Relaxed structures: HfTiCu

In HfTiCu, every Cu atom was replaced by Zn, Pd, Ag or Au. Each began in the structure of HfTiCu, and the atoms and the lattice relaxed within its symmetry.

HfTiCu (P4/nmm), relaxed in vdW-DF3-opt2 (Quantum ESPRESSO):
{"group": "P4/nmm", "origin": 2, "cell": {"a": 3.056, "c": 10.624}, "sites": [["Cu", "2c", 0.25, 0.25, 0.2756], ["Hf", "2c", 0.25, 0.25, 0.899], ["Ti", "2c", 0.25, 0.25, 0.5819]]}

HfTiCu (P4/nmm), relaxed in r2SCAN+SOC (our DFT code):
{"group": "P4/nmm", "origin": 2, "cell": {"a": 3.068, "c": 10.711}, "sites": [["Cu", "2c", 0.25, 0.25, 0.2755], ["Hf", "2c", 0.25, 0.25, 0.8988], ["Ti", "2c", 0.25, 0.25, 0.5823]]}

HfTiCu (P4/nmm), relaxed in HSE06 (our DFT code):
{"group": "P4/nmm", "origin": 2, "cell": {"a": 3.078, "c": 10.825}, "sites": [["Cu", "2c", 0.25, 0.25, 0.2755], ["Hf", "2c", 0.25, 0.25, 0.9005], ["Ti", "2c", 0.25, 0.25, 0.5803]]}

HfTiCu (P4/nmm), relaxed in HISS+SOC (our DFT code):
{"group": "P4/nmm", "origin": 2, "cell": {"a": 3.07, "c": 10.828}, "sites": [["Cu", "2c", 0.25, 0.25, 0.2754], ["Hf", "2c", 0.25, 0.25, 0.9008], ["Ti", "2c", 0.25, 0.25, 0.5798]]}

HfTiZn (P4/nmm), relaxed in r2SCAN (our DFT code):
{"group": "P4/nmm", "origin": 2, "cell": {"a": 3.152, "c": 10.743}, "sites": [["Hf", "2c", 0.25, 0.25, 0.9019], ["Ti", "2c", 0.25, 0.25, 0.58], ["Zn", "2c", 0.25, 0.25, 0.2739]]}

HfTiZn (P4/nmm), relaxed in PBEsol (our DFT code):
{"group": "P4/nmm", "origin": 2, "cell": {"a": 3.114, "c": 10.736}, "sites": [["Hf", "2c", 0.25, 0.25, 0.9018], ["Ti", "2c", 0.25, 0.25, 0.5797], ["Zn", "2c", 0.25, 0.25, 0.2736]]}

HfTiZn (P4/nmm), relaxed in vdW-DF3-opt2 (Quantum ESPRESSO):
{"group": "P4/nmm", "origin": 2, "cell": {"a": 3.122, "c": 10.755}, "sites": [["Hf", "2c", 0.25, 0.25, 0.9021], ["Ti", "2c", 0.25, 0.25, 0.5798], ["Zn", "2c", 0.25, 0.25, 0.2731]]}

HfTiZn (P4/nmm), relaxed in r2SCAN+SOC (our DFT code):
{"group": "P4/nmm", "origin": 2, "cell": {"a": 3.152, "c": 10.727}, "sites": [["Hf", "2c", 0.25, 0.25, 0.9019], ["Ti", "2c", 0.25, 0.25, 0.58], ["Zn", "2c", 0.25, 0.25, 0.2736]]}

HfTiZn (P4/nmm), relaxed in HSE06 (our DFT code):
{"group": "P4/nmm", "origin": 2, "cell": {"a": 3.169, "c": 10.799}, "sites": [["Hf", "2c", 0.25, 0.25, 0.9034], ["Ti", "2c", 0.25, 0.25, 0.5779], ["Zn", "2c", 0.25, 0.25, 0.2745]]}

HfTiZn (P4/nmm), relaxed in HISS+SOC (our DFT code):
{"group": "P4/nmm", "origin": 2, "cell": {"a": 3.169, "c": 10.704}, "sites": [["Hf", "2c", 0.25, 0.25, 0.9033], ["Ti", "2c", 0.25, 0.25, 0.5779], ["Zn", "2c", 0.25, 0.25, 0.275]]}

HfTiPd (P4/nmm), relaxed in PBEsol (our DFT code):
{"group": "P4/nmm", "origin": 2, "cell": {"a": 3.169, "c": 10.274}, "sites": [["Hf", "2c", 0.25, 0.25, 0.9009], ["Pd", "2c", 0.25, 0.25, 0.2719], ["Ti", "2c", 0.25, 0.25, 0.58]]}

HfTiPd (P4/nmm), relaxed in vdW-DF3-opt2 (Quantum ESPRESSO):
{"group": "P4/nmm", "origin": 2, "cell": {"a": 3.182, "c": 10.303}, "sites": [["Hf", "2c", 0.25, 0.25, 0.9015], ["Pd", "2c", 0.25, 0.25, 0.2707], ["Ti", "2c", 0.25, 0.25, 0.5798]]}

HfTiPd (P4/nmm), relaxed in r2SCAN+SOC (our DFT code):
{"group": "P4/nmm", "origin": 2, "cell": {"a": 3.182, "c": 10.425}, "sites": [["Hf", "2c", 0.25, 0.25, 0.9011], ["Pd", "2c", 0.25, 0.25, 0.2713], ["Ti", "2c", 0.25, 0.25, 0.5801]]}

HfTiPd (P4/nmm), relaxed in HSE06 (our DFT code):
{"group": "P4/nmm", "origin": 2, "cell": {"a": 3.173, "c": 10.534}, "sites": [["Hf", "2c", 0.25, 0.25, 0.901], ["Pd", "2c", 0.25, 0.25, 0.2729], ["Ti", "2c", 0.25, 0.25, 0.5792]]}

HfTiPd (P4/nmm), relaxed in HISS+SOC (our DFT code):
{"group": "P4/nmm", "origin": 2, "cell": {"a": 3.15, "c": 10.656}, "sites": [["Hf", "2c", 0.25, 0.25, 0.901], ["Pd", "2c", 0.25, 0.25, 0.2736], ["Ti", "2c", 0.25, 0.25, 0.5789]]}

HfTiAg (P4/nmm), relaxed in r2SCAN (our DFT code):
{"group": "P4/nmm", "origin": 2, "cell": {"a": 3.112, "c": 11.61}, "sites": [["Ag", "2c", 0.25, 0.25, 0.2721], ["Hf", "2c", 0.25, 0.25, 0.9094], ["Ti", "2c", 0.25, 0.25, 0.5741]]}

HfTiAg (P4/nmm), relaxed in PBEsol (our DFT code):
{"group": "P4/nmm", "origin": 2, "cell": {"a": 3.086, "c": 11.486}, "sites": [["Ag", "2c", 0.25, 0.25, 0.2727], ["Hf", "2c", 0.25, 0.25, 0.909], ["Ti", "2c", 0.25, 0.25, 0.574]]}

HfTiAg (P4/nmm), relaxed in vdW-DF3-opt2 (Quantum ESPRESSO):
{"group": "P4/nmm", "origin": 2, "cell": {"a": 3.095, "c": 11.56}, "sites": [["Ag", "2c", 0.25, 0.25, 0.2715], ["Hf", "2c", 0.25, 0.25, 0.9098], ["Ti", "2c", 0.25, 0.25, 0.5737]]}

HfTiAg (P4/nmm), relaxed in r2SCAN+SOC (our DFT code):
{"group": "P4/nmm", "origin": 2, "cell": {"a": 3.111, "c": 11.598}, "sites": [["Ag", "2c", 0.25, 0.25, 0.2719], ["Hf", "2c", 0.25, 0.25, 0.9094], ["Ti", "2c", 0.25, 0.25, 0.5742]]}

HfTiAg (P4/nmm), relaxed in HSE06 (our DFT code):
{"group": "P4/nmm", "origin": 2, "cell": {"a": 3.112, "c": 11.716}, "sites": [["Ag", "2c", 0.25, 0.25, 0.2725], ["Hf", "2c", 0.25, 0.25, 0.9102], ["Ti", "2c", 0.25, 0.25, 0.5727]]}

HfTiAg (P4/nmm), relaxed in HISS+SOC (our DFT code):
{"group": "P4/nmm", "origin": 2, "cell": {"a": 3.106, "c": 11.701}, "sites": [["Ag", "2c", 0.25, 0.25, 0.2726], ["Hf", "2c", 0.25, 0.25, 0.9103], ["Ti", "2c", 0.25, 0.25, 0.5723]]}

HfTiAu (P4/nmm), relaxed in r2SCAN (our DFT code):
{"group": "P4/nmm", "origin": 2, "cell": {"a": 3.151, "c": 11.214}, "sites": [["Au", "2c", 0.25, 0.25, 0.277], ["Hf", "2c", 0.25, 0.25, 0.9053], ["Ti", "2c", 0.25, 0.25, 0.5756]]}

HfTiAu (P4/nmm), relaxed in PBEsol (our DFT code):
{"group": "P4/nmm", "origin": 2, "cell": {"a": 3.132, "c": 11.089}, "sites": [["Au", "2c", 0.25, 0.25, 0.2779], ["Hf", "2c", 0.25, 0.25, 0.9051], ["Ti", "2c", 0.25, 0.25, 0.5753]]}

HfTiAu (P4/nmm), relaxed in vdW-DF3-opt2 (Quantum ESPRESSO):
{"group": "P4/nmm", "origin": 2, "cell": {"a": 3.144, "c": 11.13}, "sites": [["Au", "2c", 0.25, 0.25, 0.2763], ["Hf", "2c", 0.25, 0.25, 0.906], ["Ti", "2c", 0.25, 0.25, 0.5752]]}

HfTiAu (P4/nmm), relaxed in r2SCAN+SOC (our DFT code):
{"group": "P4/nmm", "origin": 2, "cell": {"a": 3.152, "c": 11.152}, "sites": [["Au", "2c", 0.25, 0.25, 0.2775], ["Hf", "2c", 0.25, 0.25, 0.9046], ["Ti", "2c", 0.25, 0.25, 0.5758]]}

HfTiAu (P4/nmm), relaxed in HSE06 (our DFT code):
{"group": "P4/nmm", "origin": 2, "cell": {"a": 3.139, "c": 11.332}, "sites": [["Au", "2c", 0.25, 0.25, 0.2776], ["Hf", "2c", 0.25, 0.25, 0.906], ["Ti", "2c", 0.25, 0.25, 0.5746]]}

HfTiAu (P4/nmm), relaxed in HISS+SOC (our DFT code):
{"group": "P4/nmm", "origin": 2, "cell": {"a": 3.128, "c": 11.288}, "sites": [["Au", "2c", 0.25, 0.25, 0.2784], ["Hf", "2c", 0.25, 0.25, 0.9054], ["Ti", "2c", 0.25, 0.25, 0.5745]]}

HfTiPd (P4/nmm), held on the lattice of HfTiCu, relaxed in r2SCAN (our DFT code):
{"group": "P4/nmm", "origin": 2, "cell": {"a": 3.068, "c": 10.725}, "sites": [["Hf", "2c", 0.25, 0.25, 0.9009], ["Pd", "2c", 0.25, 0.25, 0.2738], ["Ti", "2c", 0.25, 0.25, 0.5792]]}

HfTiPd (P4/nmm), held on the lattice of HfTiCu, relaxed in PBEsol (our DFT code):
{"group": "P4/nmm", "origin": 2, "cell": {"a": 3.049, "c": 10.599}, "sites": [["Hf", "2c", 0.25, 0.25, 0.9008], ["Pd", "2c", 0.25, 0.25, 0.2747], ["Ti", "2c", 0.25, 0.25, 0.579]]}

HfTiPd (P4/nmm), held on the lattice of HfTiCu, relaxed in vdW-DF3-opt2 (Quantum ESPRESSO):
{"group": "P4/nmm", "origin": 2, "cell": {"a": 3.056, "c": 10.624}, "sites": [["Hf", "2c", 0.25, 0.25, 0.9015], ["Pd", "2c", 0.25, 0.25, 0.2733], ["Ti", "2c", 0.25, 0.25, 0.5789]]}

HfTiPd (P4/nmm), held on the lattice of HfTiCu, relaxed in r2SCAN+SOC (our DFT code):
{"group": "P4/nmm", "origin": 2, "cell": {"a": 3.068, "c": 10.711}, "sites": [["Hf", "2c", 0.25, 0.25, 0.901], ["Pd", "2c", 0.25, 0.25, 0.2735], ["Ti", "2c", 0.25, 0.25, 0.5793]]}

HfTiPd (P4/nmm), held on the lattice of HfTiCu, relaxed in HSE06 (our DFT code):
{"group": "P4/nmm", "origin": 2, "cell": {"a": 3.078, "c": 10.825}, "sites": [["Hf", "2c", 0.25, 0.25, 0.901], ["Pd", "2c", 0.25, 0.25, 0.2744], ["Ti", "2c", 0.25, 0.25, 0.5783]]}

HfTiPd (P4/nmm), held on the lattice of HfTiCu, relaxed in HISS+SOC (our DFT code):
{"group": "P4/nmm", "origin": 2, "cell": {"a": 3.07, "c": 10.828}, "sites": [["Hf", "2c", 0.25, 0.25, 0.901], ["Pd", "2c", 0.25, 0.25, 0.2745], ["Ti", "2c", 0.25, 0.25, 0.5779]]}
